Relaxed structures: Zr3SSe5

In Zr3SSe5, a fraction x of the Zr atoms was replaced by Hf. Every composition used one cell of 18 atoms with 6 of these sites, and the atoms and the lattice relaxed.

Zr3SSe5 (Cm), relaxed in HSE06+D3 (VASP):
{"group": "Cm", "cell": {"a": 6.502, "b": 11.261, "c": 6.283, "beta": 90.02}, "sites": [["S", "2a", 0.0001, 0, 0.2243], ["Se", "2a", 0.1642, 0.5, 0.7522], ["Se", "4b", 0.0001, 0.3333, 0.2534], ["Se", "4b", 0.1677, 0.1679, 0.7522], ["Zr", "2a", 0.3299, 0, 0.0041], ["Zr", "4b", 0.335, 0.3351, 0.0041]]}

Zr3SSe5 (Cm), relaxed in rev-vdW-DF2 (VASP):
{"group": "Cm", "cell": {"a": 6.487, "b": 11.241, "c": 6.109, "beta": 90.0}, "sites": [["S", "2a", 0.0001, 0, 0.7644], ["Se", "2a", 0.3354, 0, 0.2597], ["Se", "4b", 0, 0.3333, 0.735], ["Se", "4b", 0.3322, 0.3323, 0.2597], ["Zr", "2a", 0.1702, 0.5, 0.9955], ["Zr", "4b", 0.1649, 0.1649, 0.9955]]}

Zr3SSe5 (Cm), relaxed in r2SCAN+D3(BJ) (VASP):
{"group": "Cm", "cell": {"a": 6.521, "b": 11.297, "c": 6.136, "beta": 90.0}, "sites": [["S", "2a", 0, 0, 0.7692], ["Se", "2a", 0.3355, 0, 0.2541], ["Se", "4b", 0, 0.3333, 0.7406], ["Se", "4b", 0.3322, 0.3322, 0.2541], ["Zr", "2a", 0.1702, 0.5, 0.9957], ["Zr", "4b", 0.1649, 0.1649, 0.9957]]}

HfZr5S2Se10 (P1), relaxed in rev-vdW-DF2 (VASP):
18
Lattice="6.4778 -0.0005 0.0008 -3.2386 5.6138 6.1138 -3.2377 -5.6098 6.1106" pbc="T T T"
Zr 2.137 0.005 0.029
S -0.002 0.002 1.441
Se -2.145 -3.713 4.531
Se 1.07 -1.88 4.53
Se -2.165 -0.014 4.53
Se 1.088 1.882 4.527
Se -2.15 3.73 4.527
Zr 2.173 -3.757 6.141
Hf -1.065 -1.845 6.136
Zr 2.138 -0.002 6.141
Zr -1.068 1.853 6.141
Zr 2.171 3.762 6.141
S -0.01 -0.021 7.545
Se -0.007 -3.721 7.724
Se -3.218 -1.868 7.725
Se -3.24 1.87 7.733
Se -0.002 3.742 7.734
Se -2.17 0.006 10.638

HfZr5S2Se10 (P1), relaxed in r2SCAN+D3(BJ) (VASP):
18
Lattice="6.5089 -0.0008 0.0012 -3.2541 5.6402 6.1419 -3.2527 -5.6348 6.1376" pbc="T T T"
Zr 2.147 0.005 0.028
S -0.002 0.002 1.419
Se -2.153 -3.726 4.586
Se 1.073 -1.888 4.585
Se -2.175 -0.016 4.585
Se 1.094 1.891 4.582
Se -2.159 3.748 4.582
Zr 2.184 -3.772 6.167
Hf -1.07 -1.853 6.161
Zr 2.149 -0.003 6.167
Zr -1.074 1.86 6.167
Zr 2.181 3.78 6.169
S -0.011 -0.024 7.549
Se -0.008 -3.734 7.724
Se -3.229 -1.876 7.724
Se -3.256 1.878 7.735
Se -0.002 3.759 7.735
Se -2.18 0.008 10.72

Hf5ZrS2Se10 (P1), relaxed in rev-vdW-DF2 (VASP):
18
Lattice="6.4389 -0.0006 -0.0015 -3.2213 5.5812 6.132 -3.2203 -5.5768 6.1285" pbc="T T T"
Hf 2.122 -0.004 0.025
S 0.01 -0.023 1.433
Se 1.072 -1.854 4.549
Se -2.124 -3.706 4.552
Se -2.161 0.005 4.557
Se 1.076 1.871 4.556
Se -2.142 3.709 4.557
Zr 2.154 -3.733 6.158
Hf -1.064 -1.836 6.154
Hf 2.122 0.006 6.154
Hf -1.063 1.841 6.156
Hf 2.157 3.741 6.156
S 0 0.004 7.555
Se -0.022 -3.717 7.741
Se -3.213 -1.839 7.743
Se -3.219 1.86 7.737
Se 0 3.718 7.736
Se -2.167 -0.012 10.682

Hf5ZrS2Se10 (P1), relaxed in r2SCAN+D3(BJ) (VASP):
18
Lattice="6.4582 -0.0009 -0.0019 -3.2317 5.5981 6.1645 -3.2301 -5.5918 6.1597" pbc="T T T"
Hf 2.128 -0.005 0.024
S 0.012 -0.026 1.41
Se -2.128 -3.715 4.611
Se 1.074 -1.856 4.608
Se -2.169 0.006 4.616
Se 1.079 1.879 4.616
Se -2.149 3.719 4.617
Zr 2.16 -3.744 6.189
Hf -1.068 -1.838 6.184
Hf 2.127 0.008 6.184
Hf -1.067 1.847 6.187
Hf 2.163 3.75 6.187
S 0 0.005 7.562
Se -0.026 -3.727 7.746
Se -3.221 -1.839 7.747
Se -3.228 1.867 7.74
Se 0 3.729 7.74
Se -2.177 -0.012 10.773

Hf3SSe5 (Cm), relaxed in HSE06+D3 (VASP):
{"group": "Cm", "cell": {"a": 6.434, "b": 11.145, "c": 6.308, "beta": 90.02}, "sites": [["Hf", "2a", 0.1701, 0.5, 0.9961], ["Hf", "4b", 0.1649, 0.1649, 0.9961], ["S", "2a", 0.4999, 0.5, 0.7778], ["Se", "2a", 0.3356, 0, 0.2454], ["Se", "4b", 0.3324, 0.3322, 0.2454], ["Se", "4b", 0.4999, 0.1667, 0.7489]]}

Hf3SSe5 (Cm), relaxed in rev-vdW-DF2 (VASP):
{"group": "Cm", "cell": {"a": 6.43, "b": 11.14, "c": 6.134, "beta": 90.0}, "sites": [["Hf", "2a", 0.3298, 0, 0.0043], ["Hf", "4b", 0.3351, 0.3351, 0.0043], ["S", "2a", 0.4999, 0.5, 0.2327], ["Se", "2a", 0.1648, 0.5, 0.7434], ["Se", "4b", 0.1677, 0.1676, 0.7434], ["Se", "4b", 0.5, 0.1667, 0.2621]]}

Hf3SSe5 (Cm), relaxed in r2SCAN+D3(BJ) (VASP):
{"group": "Cm", "cell": {"a": 6.446, "b": 11.167, "c": 6.166, "beta": 90.0}, "sites": [["Hf", "2a", 0.1703, 0.5, 0.996], ["Hf", "4b", 0.1649, 0.1649, 0.996], ["S", "2a", 0.5, 0.5, 0.7723], ["Se", "2a", 0.3353, 0, 0.2507], ["Se", "4b", 0.3323, 0.3323, 0.2507], ["Se", "4b", 0.5, 0.1667, 0.7438]]}
